Cubic Ca2TiSnO6 from first principles

Ca2TiSnO6 was built from Sr2TiSnO6 (Fm-3m; itself made from SrSnO3 by substitution) by replacing Sr by Ca.

Method
Structure relaxed by PBEsol in the program Quantum ESPRESSO. Also run on that structure: the hybrid PBE0 (VASP) and r2SCAN (VASP). Relaxed separately: the machine-learned potential MACE-MPA-0+D3(BJ).

Computing times, on virtual CPUs of a shared server
Method | k-points | One run
PBEsol (Quantum ESPRESSO) | 6×6×6 | 2.8 min on 2 CPUs
r2SCAN (VASP) | 6×6×6 | not given
PBE0 (VASP) | 3×3×3 | not given
MACE-MPA-0+D3(BJ) | n/a | under 1 s on 1 CPU
One run is the wall time to compute the 10-atom cell from scratch, at fixed geometry with those k-points, plus any analysis of its bands, orbitals and charges, which differs between methods.

A machine-learned potential finds that this structure, once disturbed, distorts and gains at least 115 meV per atom.

Structure
The crystal is cubic (Fm-3m). Its primitive cell in POSCAR format:
Ca2TiSnO6
1.0
2.7806 3.9324 -2.7806
2.7806 3.9324 2.7806
5.5613 0 0
O Ti Ca Sn
6 1 2 1
Direct
0.7562 0.2438 0.2438
0.2438 0.2438 0.7562
0.2438 0.7562 0.2438
0.2438 0.7562 0.7562
0.7562 0.7562 0.2438
0.7562 0.2438 0.7562
0 0 0
0.25 0.25 0.25
0.75 0.75 0.75
0.5 0.5 0.5

Ti has 6 O at 1.92 Å; Sn has 6 O at 2.01 Å.

Properties
Property | Method and value
Band gap (eV) | PBEsol gives 3.28, PBE0 gives 5.67, r2SCAN gives 3.74
Formation energy (eV/atom) | PBEsol gives −2.662, MACE-MPA-0+D3(BJ) gives −2.835
Volume per atom (Å³) | PBEsol gives 12.16, MACE-MPA-0+D3(BJ) gives 12.36
Bulk modulus (GPa) | MACE-MPA-0+D3(BJ) gives 175

In PBEsol the gap is direct; the valence edge is mainly O p; the conduction edge is mainly Ti d.

Stability
At 0 K, MACE-MPA-0+D3(BJ) finds it unstable, with imaginary vibration at the zone centre (down to 230i cm⁻¹).